Relaxed structures from a DFT study of Ag on Y's site in YF3 (Pnma)

They can include metastable forms and reference structures, such as a clean host or a free molecule. Learned potentials proposed many of the starting structures, and made any amorphous part.

A periodic cell (1 Ag, 72 F and 23 Y atoms, charge -1, net moment 1 μB), relaxed in DD-RSH-CAM:
96
Lattice="6.3732 -6.8609 4.3766 -6.3732 -6.8609 -4.3766 6.3732 0 -8.7532" pbc="T T T"
F 2.224 -6.454 -11.457
Y 2.333 -8.534 -10.7
F 1.028 -7.301 -9.284
F 3.041 -5.141 -9.131
Y 5.497 -8.629 -8.987
Y 5.498 -1.653 -8.988
Y 0.845 -5.14 -8.5
F 3.323 -8.557 -8.334
F 5.19 -10.674 -8.214
F 5.331 -6.423 -8.182
F 5.331 -3.858 -8.181
F -1.021 -6.441 -8.141
F 8.479 -6.428 -7.156
F 8.479 -3.854 -7.156
F 2.158 -10.727 -7.128
F 8.597 -10.689 -7.08
F 2.143 -6.419 -7.101
F 2.143 -3.863 -7.101
F 0.157 -8.593 -6.96
F 6.506 -8.576 -6.951
F 6.506 -1.706 -6.951
Y 4.079 -12.001 -6.844
Y 4.017 -5.141 -6.831
Y 2.34 -8.58 -6.308
Y 8.706 -8.609 -6.323
Y 2.34 -1.702 -6.308
F -0.154 -5.141 -6.113
F 6.189 -5.141 -6.14
F 6.059 -12.002 -5.955
F 4.198 -9.824 -5.97
F -2.143 -7.31 -6.004
F 4.204 -7.29 -5.997
F 4.203 -2.991 -5.997
F 4.198 -0.458 -5.971
F 1.047 -9.861 -4.92
F 7.401 -9.841 -4.907
F 1.048 -7.31 -4.922
F 7.399 -7.301 -4.93
F -5.343 -7.237 -4.898
F 9.32 -5.141 -4.879
F 1.048 -2.971 -4.922
F 7.399 -2.98 -4.93
F 3.017 -12.002 -4.76
F 3.027 -5.141 -4.768
F -3.105 -5.141 -4.745
Y -0.837 -8.577 -4.637
Y 5.525 -8.571 -4.631
Y 5.526 -1.711 -4.631
Y 0.839 -12.001 -4.119
Y 0.842 -5.14 -4.096
Y 7.22 -5.14 -4.121
F -3.036 -8.582 -3.997
F 9.696 -8.585 -3.958
F -1.064 -10.722 -3.884
F 3.348 -8.568 -3.927
F 3.348 -1.713 -3.927
F 5.352 -10.702 -3.764
F 11.563 -6.469 -3.837
F -0.988 -6.445 -3.801
F 5.335 -6.416 -3.824
F 5.335 -3.866 -3.824
F -0.988 -3.836 -3.8
F 8.531 -6.416 -2.752
F 2.151 -13.263 -2.696
F 2.151 -10.74 -2.696
F 2.144 -6.418 -2.722
F 2.144 -3.863 -2.722
F 0.184 -8.63 -2.609
F 6.531 -8.55 -2.584
F 0.184 -1.651 -2.609
Y -2.384 -5.141 -2.479
Y 4.027 -5.141 -2.456
Y 4.058 -12.001 -2.442
F -0.219 -12.002 -1.929
Y 2.346 -8.578 -1.906
Y 2.345 -1.704 -1.905
F -0.161 -5.141 -1.771
F 6.215 -5.141 -1.785
F -2.19 -9.849 -1.686
F 4.23 -9.833 -1.627
F -2.116 -7.324 -1.624
F 4.218 -7.289 -1.649
F -2.116 -2.958 -1.624
F 4.218 -2.993 -1.649
F 1.003 -7.337 -0.556
F 1.003 -2.945 -0.556
F 1.03 -9.905 -0.522
F 7.42 -7.281 -0.543
F 3.003 -5.141 -0.422
Y 5.536 -8.567 -0.261
Ag 0.991 -12.001 -0.185
Y 0.803 -5.141 0.245
F 3.337 -8.56 0.38
F 5.309 -6.42 0.493
Y 3.973 -5.141 1.882
F 4.183 -7.294 2.691

A periodic cell (1 Ag, 72 F and 23 Y atoms, charge -2), relaxed in DD-RSH-CAM:
96
Lattice="6.3732 -6.8609 4.3766 -6.3732 -6.8609 -4.3766 6.3732 0 -8.7532" pbc="T T T"
F 2.261 -6.494 -11.395
Y 2.355 -8.549 -10.679
F 1.011 -7.301 -9.271
F 3.039 -5.141 -9.114
Y 5.524 -8.609 -8.981
Y 5.524 -1.672 -8.98
Y 0.828 -5.141 -8.486
F 3.298 -8.543 -8.351
F 5.124 -10.625 -8.18
F 5.328 -6.42 -8.168
F 5.328 -3.862 -8.168
F -1.039 -6.439 -8.129
F 2.162 -10.724 -7.137
F 2.138 -6.42 -7.103
F 8.495 -6.428 -7.147
F 2.138 -3.862 -7.104
F 8.495 -3.854 -7.147
F 8.634 -10.649 -7.017
F 0.156 -8.598 -6.967
F 6.507 -8.553 -6.923
F 6.507 -1.728 -6.924
Y 4.07 -12.002 -6.835
Y 4.011 -5.141 -6.844
Y 2.341 -8.584 -6.306
Y 8.729 -8.593 -6.302
Y 2.341 -1.698 -6.306
F -0.143 -5.141 -6.133
F 6.186 -5.141 -6.131
F 4.187 -9.824 -5.955
F -2.146 -7.325 -6.005
F 4.203 -7.292 -6.01
F 4.203 -2.99 -6.009
F 4.188 -0.458 -5.955
F 6.049 -12.001 -5.944
F 1.044 -9.864 -4.932
F 7.385 -9.841 -4.894
F 1.056 -7.306 -4.949
F 7.398 -7.295 -4.917
F 9.311 -5.141 -4.884
F 1.057 -2.976 -4.95
F 7.398 -2.987 -4.917
F 2.995 -12.002 -4.788
F 3.027 -5.141 -4.796
Y -0.841 -8.578 -4.652
F -3.003 -5.14 -4.71
Y 5.522 -8.575 -4.636
Y 5.523 -1.707 -4.635
Y 0.823 -12.002 -4.069
Y 0.844 -5.141 -4.107
Y 7.218 -5.141 -4.117
F -3.012 -8.604 -3.976
F 3.343 -8.555 -3.95
F 9.671 -8.599 -3.975
F 3.343 -1.726 -3.95
F -1.095 -10.711 -3.933
F 5.334 -10.703 -3.752
F -0.963 -6.451 -3.81
F 11.497 -6.517 -3.803
F 5.33 -6.415 -3.833
F 5.33 -3.867 -3.833
F -0.963 -3.831 -3.81
F 2.155 -6.407 -2.753
F 8.535 -6.419 -2.76
F 2.155 -3.875 -2.753
F 2.169 -13.28 -2.712
F 2.169 -10.723 -2.712
F 0.195 -8.596 -2.675
F 0.197 -1.686 -2.676
F 6.528 -8.545 -2.59
Y -2.377 -5.141 -2.504
Y 4.024 -12.001 -2.397
Y 4.036 -5.141 -2.447
F -0.218 -12.002 -2.047
Y 2.325 -8.566 -1.909
Y 2.325 -1.716 -1.909
F -0.175 -5.141 -1.785
F 6.222 -5.141 -1.799
F -2.165 -9.849 -1.68
F 4.212 -7.288 -1.675
F 4.213 -2.994 -1.675
F 4.227 -9.817 -1.629
F -2.072 -7.33 -1.617
F -2.072 -2.951 -1.617
F 7.418 -7.278 -0.555
F 1.001 -7.229 -0.591
F 1.001 -3.052 -0.591
F 1.027 -9.677 -0.544
F 1.027 -0.604 -0.546
F 3.003 -5.141 -0.435
Y 5.534 -8.564 -0.275
Ag 0.866 -12.002 0.173
Y 0.812 -5.141 0.245
F 3.362 -8.539 0.4
F 5.279 -6.432 0.443
Y 4.011 -5.141 1.887
F 4.209 -7.294 2.696

A periodic cell (1 Ag, 72 F and 23 Y atoms, charge -4), relaxed in DD-RSH-CAM:
96
Lattice="6.3732 -6.8609 4.3766 -6.3732 -6.8609 -4.3766 6.3732 0 -8.7532" pbc="T T T"
F 2.303 -6.476 -11.35
Y 2.382 -8.529 -10.688
F 0.98 -7.277 -9.289
F 3.057 -5.121 -9.098
Y 5.559 -8.54 -8.997
Y 5.612 -1.591 -9.037
Ag 6.445 -12.36 -8.696
F 3.202 -8.417 -8.461
Y 0.791 -5.127 -8.511
F 5.342 -6.375 -8.199
F 5.361 -3.827 -8.171
F -0.972 -6.45 -8.005
F 4.879 -10.245 -7.936
F 2.136 -10.688 -7.182
F 2.118 -6.398 -7.132
F 8.586 -6.382 -7.123
F 2.085 -3.896 -7.102
F 8.6 -3.849 -7.109
Y 4.07 -12.077 -7.002
F 8.664 -10.656 -7.013
F 0.151 -8.627 -6.991
F 6.517 -8.421 -6.962
Y 3.999 -5.103 -6.912
F 6.539 -1.71 -6.936
Y 2.332 -8.57 -6.396
Y 8.692 -8.616 -6.351
F 6.184 -5.122 -6.162
F 4.182 -7.264 -6.061
F -0.126 -5.113 -6.087
F 4.181 -2.923 -6.09
F -2.111 -7.342 -5.937
F 5.876 -12.092 -5.846
F 4.056 -9.766 -5.792
F 3.96 -0.387 -5.532
F 7.157 -9.926 -5.064
F 1.082 -9.838 -4.959
F 1.088 -7.307 -4.991
F 1.129 -2.911 -4.985
F 7.361 -7.272 -4.929
F 7.386 -2.975 -4.949
F 3.012 -11.927 -4.831
F 3.05 -5.125 -4.839
F 9.302 -5.142 -4.812
F -2.93 -5.115 -4.691
Y -0.797 -8.595 -4.62
Y 5.472 -8.56 -4.638
Y 5.498 -1.674 -4.638
F 9.232 -8.985 -4.268
Y 0.933 -11.986 -4.212
Y 7.184 -5.111 -4.151
Y 0.884 -5.134 -4.128
F -1.098 -10.71 -3.971
F -2.894 -8.628 -3.899
F 5.309 -6.391 -3.86
F 5.319 -3.861 -3.884
F 3.399 -8.448 -3.833
F -0.901 -6.441 -3.805
F -0.871 -3.804 -3.809
F 3.492 -1.892 -3.778
F 5.322 -10.702 -3.683
F 10.593 -7.412 -3.36
F 2.262 -13.314 -2.774
F 2.178 -6.418 -2.782
F 8.413 -6.354 -2.754
F 2.162 -3.884 -2.784
F 2.31 -10.66 -2.747
F 0.266 -8.575 -2.668
F 6.545 -8.53 -2.65
F 0.258 -1.636 -2.627
Y -2.355 -5.113 -2.522
Y 4.027 -5.138 -2.462
Y 4.047 -12.001 -2.367
F 0.105 -11.79 -2.299
Y 8.763 -8.492 -2.164
F 6.214 -5.114 -1.852
Y 2.415 -1.762 -1.912
Y 2.387 -8.571 -1.848
F -0.139 -5.15 -1.773
F -2.009 -7.303 -1.652
F -1.96 -2.961 -1.679
F -2.076 -9.836 -1.63
F 4.305 -9.788 -1.578
F 4.279 -7.248 -1.633
F 4.251 -3.034 -1.64
F 7.445 -7.273 -0.614
F 1.059 -7.201 -0.566
F 2.946 -5.148 -0.56
F 1.057 -3.1 -0.604
F 1.029 -9.652 -0.512
F 1.281 -0.751 -0.444
Y 5.611 -8.545 -0.26
Y 0.893 -5.116 0.284
F 3.39 -8.535 0.376
F 5.344 -6.448 0.524
Y 4.275 -5.164 2.132
F 4.181 -7.366 2.714

A periodic cell (1 Ag, 72 F and 23 Y atoms, charge -3, net moment 1 μB), relaxed in DD-RSH-CAM:
96
Lattice="6.3732 -6.8609 4.3766 -6.3732 -6.8609 -4.3766 6.3732 0 -8.7532" pbc="T T T"
F 2.268 -6.503 -11.379
Y 2.367 -8.547 -10.662
F 0.963 -7.287 -9.287
F 3.037 -5.14 -9.095
Y 5.543 -8.541 -8.996
Y 5.544 -1.741 -8.997
Y 0.807 -5.141 -8.47
F 3.192 -8.426 -8.43
F 5.347 -6.403 -8.178
F 5.348 -3.878 -8.178
F -1.033 -6.449 -8.077
F 4.853 -10.276 -7.997
F 2.147 -10.716 -7.138
F 2.122 -6.407 -7.098
F 8.583 -6.408 -7.113
F 2.121 -3.873 -7.098
F 8.583 -3.873 -7.113
F 8.64 -10.639 -7.003
F 0.147 -8.611 -6.978
Y 4.091 -12.001 -6.917
F 6.542 -8.492 -6.92
Y 4.005 -5.14 -6.869
F 6.543 -1.788 -6.921
Y 2.333 -8.577 -6.343
Y 8.742 -8.595 -6.285
Y 2.334 -1.703 -6.345
F 4.203 -7.294 -6.053
F -0.135 -5.14 -6.12
F 6.198 -5.14 -6.143
F 4.203 -2.985 -6.056
F -2.136 -7.336 -5.984
F 5.961 -12.003 -5.864
F 4.098 -9.81 -5.808
F 4.095 -0.468 -5.803
F 1.053 -9.849 -4.952
F 1.057 -7.31 -4.969
F 1.058 -2.97 -4.97
F 7.335 -9.856 -4.912
F 7.395 -7.285 -4.908
F 7.395 -2.996 -4.908
F 3.024 -11.999 -4.822
F 3.035 -5.14 -4.81
F 9.321 -5.14 -4.82
F -2.998 -5.14 -4.706
Y -0.837 -8.586 -4.644
Y 5.505 -8.572 -4.633
Y 5.504 -1.708 -4.632
Y 0.888 -12.001 -4.178
F 9.561 -8.718 -4.057
Y 0.839 -5.141 -4.103
Y 7.209 -5.14 -4.115
F -1.096 -10.704 -3.95
F -2.999 -8.604 -3.966
F 3.36 -8.475 -3.906
F 5.316 -6.411 -3.861
F 5.316 -3.87 -3.862
F 3.362 -1.807 -3.903
F -0.956 -6.448 -3.82
F -0.956 -3.833 -3.821
F 5.339 -10.693 -3.701
F 11.216 -6.873 -3.616
F 2.228 -13.307 -2.759
F 2.229 -10.694 -2.759
F 2.151 -6.408 -2.775
F 8.52 -6.425 -2.762
F 2.149 -3.874 -2.775
F 0.219 -8.562 -2.683
F 0.219 -1.719 -2.683
F 6.52 -8.532 -2.602
Y -2.388 -5.141 -2.526
Y 4.017 -5.139 -2.467
Y 4.023 -12.002 -2.385
F -0.011 -11.996 -2.246
Y 2.347 -8.557 -1.904
F 6.226 -5.14 -1.857
Y 2.348 -1.724 -1.906
F -0.153 -5.141 -1.792
F -2.105 -9.813 -1.671
F 4.225 -7.274 -1.675
F 4.224 -3.007 -1.676
F 4.238 -9.805 -1.608
F -2.04 -7.296 -1.641
F -2.038 -2.986 -1.642
F 7.426 -7.292 -0.577
F 1.048 -7.192 -0.577
F 1.048 -3.09 -0.577
F 1.03 -9.617 -0.549
F 2.967 -5.141 -0.523
F 1.03 -0.665 -0.55
Y 5.536 -8.556 -0.266
Ag 0.596 -12.003 0.191
Y 0.882 -5.141 0.274
F 3.375 -8.537 0.409
F 5.28 -6.437 0.429
Y 4.173 -5.139 2.037
F 4.269 -7.328 2.706

A periodic cell (1 Ag, 72 F and 23 Y atoms, charge +2), relaxed in DD-RSH-CAM:
96
Lattice="6.3732 -6.8609 4.3766 -6.3732 -6.8609 -4.3766 6.3732 0 -8.7532" pbc="T T T"
F 2.095 -6.333 -11.618
Y 2.409 -8.714 -10.556
F 1.08 -7.262 -9.355
F 2.945 -5.148 -9.199
Y 5.645 -8.47 -9.046
Y 5.645 -1.823 -9.046
F 3.364 -8.623 -8.338
F -1.034 -6.414 -8.287
F 5.333 -6.373 -8.27
Y 0.882 -5.147 -8.302
F 5.334 -3.921 -8.27
F 5.78 -13.165 -8.17
F 5.78 -10.848 -8.171
Ag 7.163 -12.01 -7.767
F 8.467 -10.827 -7.241
F 2.07 -10.732 -7.055
F 2.203 -6.426 -7.083
F 2.203 -3.868 -7.084
F 0.171 -8.527 -7.036
F 6.586 -8.533 -6.955
F 8.592 -6.4 -7.021
F 8.593 -3.895 -7.02
F 6.587 -1.76 -6.955
Y 3.843 -12.008 -6.816
Y 4.087 -5.147 -6.753
Y 2.329 -8.575 -6.284
Y 2.33 -1.72 -6.284
F 4.28 -9.923 -6.155
Y 8.783 -8.442 -6.179
F -0.163 -5.147 -6.234
F 6.255 -5.147 -6.165
F 4.279 -0.371 -6.154
F 6.273 -12.009 -6.106
F 4.268 -7.327 -6.06
F 4.268 -2.968 -6.06
F -2.235 -7.179 -5.973
F 7.454 -9.893 -4.979
F 0.982 -9.814 -4.916
F 0.987 -7.274 -4.947
F 7.407 -7.263 -4.875
F 0.986 -3.02 -4.947
F 7.406 -3.031 -4.875
F 3.024 -12.008 -4.797
F 3.023 -5.147 -4.822
Y 5.554 -8.58 -4.687
Y 5.553 -1.715 -4.686
Y -0.906 -8.543 -4.644
F 9.537 -5.147 -4.602
Y 0.853 -5.147 -4.151
Y 0.741 -12.008 -4.093
F 3.348 -8.643 -4.095
Y 7.136 -5.147 -4.054
F 3.348 -1.653 -4.095
F 9.738 -8.532 -3.961
F -1.133 -10.692 -3.928
F 5.339 -10.741 -3.91
F -2.964 -8.564 -3.784
F -1.092 -6.37 -3.783
F 5.291 -6.427 -3.848
F -1.093 -3.926 -3.784
F 5.291 -3.868 -3.848
F 2.151 -13.282 -2.808
F 2.15 -10.735 -2.807
F 2.17 -6.426 -2.813
F 2.17 -3.868 -2.812
Y 3.997 -12.008 -2.651
F 6.545 -8.629 -2.661
F 8.443 -6.423 -2.678
F 0.088 -8.477 -2.601
F 0.087 -1.82 -2.6
Y 4.003 -5.147 -2.424
Y -2.075 -5.148 -2.175
F -0.19 -12.008 -2.084
Y 2.303 -8.575 -2.045
Y 2.303 -1.72 -2.044
F -0.003 -5.146 -1.771
F 6.183 -5.147 -1.82
F 4.171 -7.393 -1.683
F 4.172 -2.902 -1.684
F 4.138 -9.975 -1.597
F -2.223 -7.275 -1.601
F -2.224 -3.02 -1.6
F -2.037 -9.903 -1.494
F 1.685 -12.008 -0.565
F 1.099 -9.579 -0.576
F 1.096 -7.17 -0.566
F 1.096 -3.123 -0.564
F 1.098 -0.714 -0.578
F 7.355 -7.342 -0.539
F 3.04 -5.147 -0.4
Y 5.467 -8.612 -0.266
Y 0.929 -5.147 0.335
F 5.24 -6.464 0.449
F 3.41 -8.592 0.594
Y 4.109 -5.147 1.916
F 4.336 -7.252 2.882

A periodic cell (72 F and 24 Y atoms), relaxed in DD-RSH-CAM:
96
Lattice="6.3732 -6.8609 4.3766 -6.3732 -6.8609 -4.3766 6.3732 0 -8.7532" pbc="T T T"
F 2.178 -6.423 -11.481
Y 2.371 -8.58 -10.664
F 1.047 -7.303 -9.3
F 3.049 -5.147 -9.142
Y 5.545 -8.579 -9.001
Y 5.551 -1.713 -9.003
Y 0.848 -5.148 -8.485
F 3.35 -8.58 -8.346
F 5.367 -13.283 -8.195
F 5.368 -10.734 -8.197
F -1.029 -6.424 -8.204
F 5.363 -6.425 -8.197
F 5.363 -3.869 -8.195
F 2.153 -10.736 -7.111
F 8.55 -10.733 -7.103
F 2.158 -6.424 -7.111
F 8.549 -6.422 -7.106
F 2.157 -3.872 -7.108
F 8.552 -3.872 -7.104
F 0.164 -8.581 -6.981
F 6.547 -8.576 -6.96
F 6.555 -1.719 -6.963
Y 4.043 -12.007 -6.829
Y 4.041 -5.148 -6.831
Y 2.348 -8.58 -6.303
Y 8.743 -8.579 -6.28
Y 2.347 -1.718 -6.309
F -0.154 -5.145 -6.16
F 6.221 -12.009 -6.141
F 6.224 -5.147 -6.149
F 4.23 -9.853 -6.022
F -2.156 -7.304 -6.013
F 4.23 -7.304 -6.023
F 4.23 -2.989 -6.021
F 4.229 -0.444 -6.022
F 1.038 -9.853 -4.928
F 7.42 -9.856 -4.919
F -5.312 -7.306 -4.924
F 1.039 -7.303 -4.928
F 7.419 -7.298 -4.921
F 1.036 -2.988 -4.929
F 7.417 -2.994 -4.922
F 3.038 -12.012 -4.79
F -3.343 -5.148 -4.803
F 3.033 -5.146 -4.796
F 9.423 -5.148 -4.759
Y 5.543 -8.578 -4.652
Y -0.837 -8.575 -4.645
Y 5.537 -1.714 -4.639
Y 0.852 -12.008 -4.126
Y 0.854 -5.148 -4.13
Y 7.217 -5.149 -4.113
F 3.347 -8.576 -3.979
F 9.723 -8.576 -3.975
F 3.351 -1.716 -3.974
F -2.994 -8.577 -3.939
F -1.024 -10.734 -3.825
F 5.345 -10.728 -3.826
F -1.024 -6.418 -3.823
F 5.34 -6.427 -3.826
F -1.022 -3.873 -3.821
F 5.341 -3.87 -3.829
F 2.158 -10.733 -2.751
F 2.16 -6.425 -2.752
F 2.159 -3.871 -2.753
F 2.157 -13.286 -2.749
F 8.527 -6.423 -2.731
F 0.17 -8.577 -2.606
F 6.542 -8.576 -2.608
F 0.168 -1.715 -2.594
Y 4.034 -12.007 -2.455
Y 4.035 -5.147 -2.451
Y -2.322 -5.147 -2.429
Y 2.345 -8.581 -1.943
Y 2.348 -1.717 -1.941
F -0.145 -12.007 -1.766
F -0.149 -5.147 -1.766
F 6.22 -5.148 -1.786
F -2.129 -9.855 -1.626
F 4.221 -9.848 -1.632
F -2.131 -7.299 -1.626
F 4.218 -7.305 -1.633
F -2.125 -2.994 -1.624
F 4.219 -2.991 -1.637
F 7.411 -7.304 -0.552
F 1.056 -2.984 -0.55
F 1.055 -9.847 -0.547
F 1.054 -7.305 -0.548
F 3.029 -5.145 -0.429
Y 5.531 -8.573 -0.25
Y 0.875 -12.009 0.264
Y 0.869 -5.142 0.264
F 3.383 -8.579 0.451
F 5.35 -6.418 0.553
Y 4.053 -5.148 1.946
F 4.245 -7.298 2.755

A periodic cell (1 Ag, 72 F and 23 Y atoms, charge +2), relaxed in HSE06:
96
Lattice="6.3732 -6.8609 4.3766 -6.3732 -6.8609 -4.3766 6.3732 0 -8.7532" pbc="T T T"
F 2.265 -6.452 -11.419
Y 2.316 -8.522 -10.686
F 1.009 -7.306 -9.276
F 3.043 -5.183 -9.101
Y 5.647 -1.884 -9.032
Y 5.432 -8.519 -8.929
Y 0.792 -5.173 -8.516
F 3.28 -8.552 -8.393
F 5.729 -10.813 -8.268
F -1.1 -6.452 -8.209
F 5.396 -6.436 -8.226
F 5.343 -3.921 -8.211
F 8.41 -10.829 -7.244
F 2.093 -10.719 -7.054
F 2.08 -6.422 -7.086
F 2.092 -3.866 -7.127
F 8.601 -6.418 -7.012
F 8.524 -3.85 -7.039
F 6.492 -1.739 -6.96
F 0.099 -8.567 -6.942
F 6.565 -8.503 -6.942
Y 3.988 -12.009 -6.806
Y 3.98 -5.143 -6.827
Y 2.296 -8.561 -6.361
F 4.315 -9.837 -6.267
Y 2.306 -1.73 -6.331
Y 8.739 -8.549 -6.179
F 6.242 -5.159 -6.179
F -0.213 -5.145 -6.19
F 6.046 -12.115 -6.083
F 4.229 -7.293 -6.115
F 4.204 -3.003 -6.067
F 4.202 -0.44 -6.078
F -2.196 -7.271 -6.002
F 7.415 -9.911 -5.004
F 1.054 -9.831 -4.893
F 1.058 -7.313 -4.866
F 7.438 -7.275 -4.876
F -3.538 -5.243 -4.875
F 0.984 -2.999 -4.938
F 7.398 -2.989 -4.897
F 3.06 -11.941 -4.774
F 3.005 -5.147 -4.8
Y -0.865 -8.566 -4.653
Y 5.568 -8.566 -4.73
F 9.47 -5.071 -4.697
Y 5.496 -1.723 -4.664
Y 0.857 -12.027 -4.215
F 3.371 -8.642 -4.19
Y 0.804 -5.117 -4.153
Y 7.184 -5.117 -4.096
F 9.681 -8.581 -4.035
F 11.503 -6.566 -4.009
F 3.303 -1.718 -4.023
F 5.283 -10.693 -3.873
F -2.972 -8.638 -3.901
F 5.285 -6.433 -3.862
F 5.289 -3.865 -3.855
F -0.971 -10.733 -3.751
F -1.066 -6.43 -3.83
F -1.125 -3.916 -3.829
F 2.128 -13.299 -2.821
F 2.121 -6.387 -2.76
F 2.125 -3.856 -2.764
F 2.061 -10.73 -2.715
F 6.495 -8.595 -2.658
F 8.473 -6.398 -2.697
F 0.136 -8.598 -2.553
F 0.089 -1.814 -2.563
Y 4.009 -12.017 -2.538
Y 3.995 -5.117 -2.465
Y 2.355 -8.534 -2.298
Y -2.299 -5.224 -2.348
Y 2.327 -1.707 -1.953
F 6.174 -5.139 -1.804
F -0.11 -5.217 -1.717
F 0.083 -12.035 -1.589
F 4.096 -9.846 -1.622
F -2.07 -7.333 -1.611
F 4.158 -7.31 -1.636
F -2.219 -3.059 -1.599
F 4.213 -3.001 -1.629
F -2.09 -9.88 -1.539
F 1.178 -7.382 -0.569
F 7.352 -7.316 -0.577
F 1.121 -3.111 -0.525
F 1.051 -0.611 -0.524
F 1.312 -9.302 -0.375
Y 5.488 -8.593 -0.26
F 3.056 -5.151 -0.339
Ag 1.06 -11.595 0.011
Y 0.874 -5.127 0.364
F 3.551 -8.472 0.743
F 5.378 -6.388 0.684
Y 4.021 -5.041 1.918
F 4.427 -7.086 2.994

A periodic cell (1 Ag, 72 F and 23 Y atoms, charge +2, net moment 2 μB), relaxed in DD-RSH-CAM:
96
Lattice="6.3732 -6.8609 4.3766 -6.3732 -6.8609 -4.3766 6.3732 0 -8.7532" pbc="T T T"
F 2.305 -6.477 -11.459
Y 2.331 -8.548 -10.69
F 1.034 -7.279 -9.28
F 3.022 -5.177 -9.109
Y 5.501 -8.456 -8.972
Y 5.6 -1.825 -9.022
Y 0.864 -5.176 -8.397
F 3.349 -8.55 -8.344
F 5.746 -10.773 -8.228
F -1.065 -6.415 -8.249
F 5.37 -6.393 -8.216
F 5.351 -3.904 -8.227
F 5.536 -13.177 -7.889
F 8.337 -10.902 -7.245
F 2.065 -10.711 -7.091
F 2.144 -6.412 -7.065
F 2.136 -3.874 -7.105
F 8.555 -3.877 -7.061
F 0.13 -8.533 -6.98
F 6.595 -8.535 -6.978
F 8.579 -6.394 -7.049
F 6.504 -1.746 -6.95
Y 3.862 -12.013 -6.827
Y 4.043 -5.128 -6.791
F 6.041 -12.31 -6.289
Y 2.312 -8.558 -6.337
Y 2.29 -1.737 -6.303
F 4.271 -9.888 -6.187
Y 8.781 -8.475 -6.179
F -0.191 -5.143 -6.222
F 6.23 -5.143 -6.168
F 4.249 -7.311 -6.078
F -2.209 -7.242 -6.006
F 4.207 -2.981 -6.045
F 4.108 -0.422 -6.024
F 7.432 -9.93 -5.023
F 1.013 -9.828 -4.937
F 1.031 -7.297 -4.895
F 7.411 -7.273 -4.907
F -3.646 -5.211 -4.916
F 0.95 -3.003 -4.939
F 7.402 -2.978 -4.913
F 3.026 -11.954 -4.789
F 3.002 -5.125 -4.801
Y 5.567 -8.582 -4.722
F 9.5 -5.13 -4.661
Y 5.503 -1.705 -4.668
Y -0.867 -8.559 -4.647
Y 0.839 -12.015 -4.226
F 3.368 -8.61 -4.119
Y 0.805 -5.12 -4.142
Y 7.154 -5.113 -4.125
F 9.713 -8.547 -3.97
F 3.321 -1.723 -3.981
F 5.33 -10.754 -3.935
F -2.973 -8.631 -3.912
F 5.303 -6.414 -3.851
F 5.305 -3.852 -3.851
F -1.065 -6.424 -3.825
F -1.143 -3.931 -3.836
F -0.965 -10.751 -3.709
F 2.122 -13.28 -2.834
F 2.092 -10.71 -2.769
F 2.157 -6.382 -2.782
F 2.132 -3.86 -2.757
F 6.535 -8.626 -2.706
F 8.413 -6.393 -2.708
Y 4 -12.009 -2.58
F 0.169 -8.585 -2.573
F 0.092 -1.824 -2.576
Y 4.006 -5.101 -2.466
Y -2.297 -5.227 -2.328
Y 2.375 -8.486 -2.186
Y 2.315 -1.704 -1.943
F -0.128 -5.177 -1.77
F 6.159 -5.122 -1.796
F 4.135 -9.855 -1.656
F -2.079 -7.329 -1.606
F 4.193 -7.301 -1.616
F -2.262 -3.053 -1.612
F 4.214 -2.979 -1.624
F 0.076 -12.018 -1.521
F -2.091 -9.89 -1.517
F 1.093 -7.332 -0.565
F 7.32 -7.328 -0.585
F 1 -0.587 -0.561
F 1.244 -9.649 -0.503
F 1.084 -3.076 -0.535
F 3.07 -5.147 -0.372
Y 5.465 -8.6 -0.21
Ag 1.02 -11.573 0.03
Y 0.894 -5.15 0.271
F 3.413 -8.568 0.605
F 5.391 -6.389 0.695
Y 4.02 -5.106 1.948
F 4.319 -7.209 2.915
